Relaxed structures: CrMoPt2Ni12

Shear strain was applied to CrMoPt2Ni12 between [001] and [010]. The strain is the decrease of the right angle between them, in hundredths of a radian. Indices refer to the conventional cell of the ordered crystal (Cmmm). Only the atoms relaxed in the strained cells.

CrMoPt2Ni12 (Cmmm), spin-polarized, relaxed in PBEsol:
{"group": "Cmmm", "cell": {"a": 7.027, "b": 10.076, "c": 5.127}, "sites": [["Cr", "2c", 0, 0.5, 0.5], ["Mo", "2a", 0, 0, 0], ["Ni", "4i", 0, 0.2464, 0], ["Ni", "4j", 0, 0.2538, 0.5], ["Ni", "16r", 0.2481, 0.3711, 0.2513], ["Pt", "2b", 0, 0.5, 0], ["Pt", "2d", 0, 0, 0.5]]}

CrMoPt2Ni12 (Cmmm), +1.5% shear strain between [001] and [010], spin-polarized, relaxed in PBEsol:
{"group": "C2/m", "cell": {"a": 10.077, "b": 7.027, "c": 5.127, "beta": 90.86}, "sites": [["Cr", "2d", 0, 0.5, 0.5], ["Mo", "2a", 0, 0, 0], ["Ni", "4i", 0.2461, 0.5, 0.5], ["Ni", "4i", 0.2464, 0, 0.9997], ["Ni", "8j", 0.1288, 0.2525, 0.7495], ["Ni", "8j", 0.129, 0.2513, 0.2522], ["Pt", "2b", 0, 0.5, 0], ["Pt", "2c", 0, 0, 0.5]]}

CrMoPt2Ni12 (Cmmm), +3% shear strain between [001] and [010], spin-polarized, relaxed in PBEsol:
{"group": "C2/m", "cell": {"a": 10.077, "b": 7.027, "c": 5.127, "beta": 91.72}, "sites": [["Cr", "2d", 0, 0.5, 0.5], ["Mo", "2a", 0, 0, 0], ["Ni", "4i", 0.2461, 0.5, 0.5], ["Ni", "4i", 0.2464, 0, 0.9994], ["Ni", "8j", 0.1288, 0.2531, 0.7504], ["Ni", "8j", 0.129, 0.2508, 0.2531], ["Pt", "2b", 0, 0.5, 0], ["Pt", "2c", 0, 0, 0.5]]}

CrMoPt2Ni12 (Cmmm), +4.5% shear strain between [001] and [010], spin-polarized, relaxed in PBEsol:
{"group": "C2/m", "cell": {"a": 10.079, "b": 7.027, "c": 5.128, "beta": 92.58}, "sites": [["Cr", "2d", 0, 0.5, 0.5], ["Mo", "2a", 0, 0, 0], ["Ni", "4i", 0.246, 0.5, 0.5], ["Ni", "4i", 0.2463, 0, 0.9991], ["Ni", "8j", 0.1287, 0.2537, 0.7513], ["Ni", "8j", 0.1291, 0.2502, 0.254], ["Pt", "2b", 0, 0.5, 0], ["Pt", "2c", 0, 0, 0.5]]}
